Relaxed structures: SrFCl

In SrFCl, every Sr atom was replaced by Ca or Ba. Each began in the structure of SrFCl, and the atoms and the lattice relaxed within its symmetry.

SrFCl (P4/nmm), relaxed in PBEsol (Quantum ESPRESSO):
{"group": "P4/nmm", "origin": 2, "cell": {"a": 4.085, "c": 6.909}, "sites": [["Cl", "2c", 0.25, 0.25, 0.3564], ["F", "2a", 0.25, 0.75, 0], ["Sr", "2c", 0.25, 0.25, 0.7986]]}

BaFCl (P4/nmm), relaxed in PBEsol (Quantum ESPRESSO):
{"group": "P4/nmm", "origin": 2, "cell": {"a": 4.359, "c": 7.189}, "sites": [["Ba", "2c", 0.25, 0.25, 0.794], ["Cl", "2c", 0.25, 0.25, 0.3522], ["F", "2a", 0.25, 0.75, 0]]}

BaFCl (P4/nmm), held on the lattice of SrFCl, relaxed in PBEsol (Quantum ESPRESSO):
{"group": "P4/nmm", "origin": 2, "cell": {"a": 4.085, "c": 6.909}, "sites": [["Ba", "2c", 0.25, 0.25, 0.7851], ["Cl", "2c", 0.25, 0.25, 0.3553], ["F", "2a", 0.25, 0.75, 0]]}
